Relaxed structures: CaMg5Cu2

In CaMg5Cu2, a fraction x of the Cu atoms was replaced by Zn. Every composition used one cell of 8 atoms with 2 of these sites, and the atoms and the lattice relaxed.

CaMg5Cu2 (Immm), relaxed in PBEsol (our DFT code):
{"group": "Immm", "cell": {"a": 4.157, "b": 8.142, "c": 10.044}, "sites": [["Ca", "2a", 0, 0, 0], ["Cu", "4j", 0, 0.5, 0.2614], ["Mg", "2d", 0, 0.5, 0], ["Mg", "8l", 0, 0.1871, 0.3397]]}

CaMg5Cu2 (Immm), relaxed in HSEsol (our DFT code):
{"group": "Immm", "cell": {"a": 4.084, "b": 8.226, "c": 10.254}, "sites": [["Ca", "2a", 0, 0, 0], ["Cu", "4j", 0, 0.5, 0.2596], ["Mg", "2d", 0, 0.5, 0], ["Mg", "8l", 0, 0.1893, 0.3418]]}

CaMg5Cu2 (Immm), relaxed in HSE06 (our DFT code):
{"group": "Immm", "cell": {"a": 4.113, "b": 8.292, "c": 10.358}, "sites": [["Ca", "2a", 0, 0, 0], ["Cu", "4j", 0, 0.5, 0.2593], ["Mg", "2d", 0, 0.5, 0], ["Mg", "8l", 0, 0.1894, 0.3423]]}

CaMg5Cu2 (Immm), relaxed in LDA (SIESTA):
{"group": "Immm", "cell": {"a": 4.065, "b": 8.042, "c": 9.913}, "sites": [["Ca", "2a", 0, 0, 0], ["Cu", "4j", 0, 0.5, 0.2623], ["Mg", "2d", 0, 0.5, 0], ["Mg", "8l", 0, 0.188, 0.3407]]}

CaMg5ZnCu (Imm2), relaxed in PBEsol (our DFT code):
{"group": "Imm2", "cell": {"a": 4.083, "b": 8.278, "c": 10.32}, "sites": [["Ca", "2a", 0, 0, 0.9941], ["Cu", "2b", 0, 0.5, 0.2601], ["Mg", "2b", 0, 0.5, 0.0018], ["Mg", "4d", 0, 0.184, 0.6595], ["Mg", "4d", 0, 0.1945, 0.3462], ["Zn", "2b", 0, 0.5, 0.7328]]}

CaMg5ZnCu (Imm2), relaxed in HSEsol (our DFT code):
{"group": "Imm2", "cell": {"a": 3.924, "b": 8.438, "c": 10.633}, "sites": [["Ca", "2a", 0, 0, 0.9948], ["Cu", "2b", 0, 0.5, 0.2584], ["Mg", "2b", 0, 0.5, 0.001], ["Mg", "4d", 0, 0.1877, 0.6562], ["Mg", "4d", 0, 0.1985, 0.3493], ["Zn", "2b", 0, 0.5, 0.7348]]}

CaMg5ZnCu (Imm2), relaxed in HSE06 (our DFT code):
{"group": "Imm2", "cell": {"a": 3.958, "b": 8.502, "c": 10.729}, "sites": [["Ca", "2a", 0, 0, 0.9949], ["Cu", "2b", 0, 0.5, 0.2582], ["Mg", "2b", 0, 0.5, 0.0009], ["Mg", "4d", 0, 0.1878, 0.6557], ["Mg", "4d", 0, 0.1984, 0.3497], ["Zn", "2b", 0, 0.5, 0.735]]}

CaMg5ZnCu (Imm2), relaxed in LDA (SIESTA):
{"group": "Imm2", "cell": {"a": 3.987, "b": 8.167, "c": 10.208}, "sites": [["Ca", "2a", 0, 0, 0.9948], ["Cu", "2b", 0, 0.5, 0.2605], ["Mg", "2b", 0, 0.5, 0.0014], ["Mg", "4d", 0, 0.1852, 0.6583], ["Mg", "4d", 0, 0.1951, 0.3468], ["Zn", "2b", 0, 0.5, 0.7332]]}

CaMg5Zn2 (Immm), relaxed in PBEsol (our DFT code):
{"group": "Immm", "cell": {"a": 3.647, "b": 8.698, "c": 11.033}, "sites": [["Ca", "2a", 0, 0, 0], ["Mg", "2d", 0, 0.5, 0], ["Mg", "8l", 0, 0.2032, 0.3536], ["Zn", "4j", 0, 0.5, 0.2638]]}

CaMg5Zn2 (Immm), relaxed in HSE06 (our DFT code):
{"group": "Immm", "cell": {"a": 3.841, "b": 8.652, "c": 11.053}, "sites": [["Ca", "2a", 0, 0, 0], ["Mg", "2d", 0, 0.5, 0], ["Mg", "8l", 0, 0.1982, 0.3521], ["Zn", "4j", 0, 0.5, 0.2628]]}

CaMg5Zn2 (Immm), relaxed in LDA (SIESTA):
{"group": "Immm", "cell": {"a": 3.564, "b": 8.576, "c": 10.843}, "sites": [["Ca", "2a", 0, 0, 0], ["Mg", "2d", 0, 0.5, 0], ["Mg", "8l", 0, 0.204, 0.3537], ["Zn", "4j", 0, 0.5, 0.2634]]}
